Computed properties of WHfS3Te (P-6m2)

This crystal was derived from WMoS3Te (P-6m2; itself made from WS2 by substitution) by replacing Mo by Nb, then replacing Nb by Hf.

Structure relaxed by PBE+D3(BJ) in the program GPAW.

Computing times, on virtual CPUs of a shared server
Method | k-points | One run
PBE+D3(BJ) (GPAW) | 11×11×1 | 2 min on 4 CPUs
One run is the wall time to compute the 12-atom cell from scratch, at fixed geometry with those k-points, plus any analysis of its bands, orbitals and charges, which differs between methods.

The density of states is a broadened average over interpolated bands, and can be 20% or more from the value at the Fermi level itself. The formation energy's elemental references include the S8 molecule.

The crystal is hexagonal (P-6m2). Its primitive cell in POSCAR format:
WHfS3Te
1.0
1.653 0 2.8632
1.653 0 -2.8632
0 25.7796 0
S Hf Te W
6 2 2 2
Direct
0.6667 0.3333 0.2059
0.6667 0.3333 0.3242
0.6667 0.3333 0.6758
0.3333 0.6667 0.4369
0.6667 0.3333 0.7941
0.3333 0.6667 0.5631
0.6667 0.3333 0
0.6667 0.3333 0.5
0.3333 0.6667 0.915
0.3333 0.6667 0.085
0.3333 0.6667 0.265
0.3333 0.6667 0.735

Formation energy (eV/atom): PBE+D3(BJ) gives −0.903
Volume per atom (Å³): PBE+D3(BJ) gives 20.34
Density of states within 0.4 eV of E_F (states/eV per atom): PBE+D3(BJ) gives 0.31

It has no band gap in PBE+D3(BJ), and the states at the Fermi level are mainly Hf d and Te p.